Computed properties of GdYRu2Pd2 (Imm2)

This crystal was derived from YRuIr (Imma) by replacing Ir by Pd, then making a 1 + 1 superlattice of Y and Gd (001) planes ({001} on the underlying tetragonal axes).

How was it computed?
VASP relaxed the cell in PBEsol, with PBE PAW potentials (Y_sv, Ru_pv, Pd, Gd), a 500 eV cutoff, Gaussian smearing of 0.1 eV. That geometry also served for r2SCAN (VASP). A copy was also relaxed with the machine-learned potential PET-OMat-S.

Computing times, on virtual CPUs of a shared Intel Xeon server
Method | k-points | One run
PBEsol (VASP) | 9×9×9 | 6.5 min on 16 CPUs
r2SCAN (VASP) | 9×9×9 | 8.1 min on 8 CPUs
PET-OMat-S | n/a | under 1 s on 1 CPU
One run is the wall time to compute the 6-atom cell from scratch, at fixed geometry with those k-points, plus any analysis of its bands, orbitals and charges, which differs between methods.

PBEsol: Without U the 4f levels lie too near the Fermi level. r2SCAN: Without U the 4f levels lie too near the Fermi level. The density of states is a broadened average over interpolated bands, and can be 20% or more from the value at the Fermi level itself. The spins were started parallel, and another order may lie lower.

Where are the atoms?
{"space_group": "Imm2 (No. 44)", "abc_angstrom": [5.043, 5.346, 7.888], "angles": [90, 90, 90], "sites": [["Gd", "2a", 0, 0, 0.6203], ["Y", "2b", 0, 0.5, 0.3804], ["Ru", "4c", 0.2503, 0, 0.2498], ["Pd", "4d", 0, 0.2497, 0.9999]]}

What does the calculation predict?
Property | PBEsol | PET-OMat-S | r2SCAN
Formation energy (eV/atom) | −0.492 | −0.503 | n/a
Spin moment per atom (μB) | 1.17 | n/a | 1.17
Volume per atom (Å³) | 17.72 | 18.51 | n/a
Bulk modulus (GPa) | n/a | 137 | n/a
Density of states within 0.4 eV of E_F (states/eV per atom) | 0.74 | n/a | 0.65

It has no band gap in PBEsol, and the states at the Fermi level are mainly Ru d and Pd d.

What is known of its stability?
At 0 K, PET-OMat-S finds no imaginary vibration in a supercell of 48 atoms.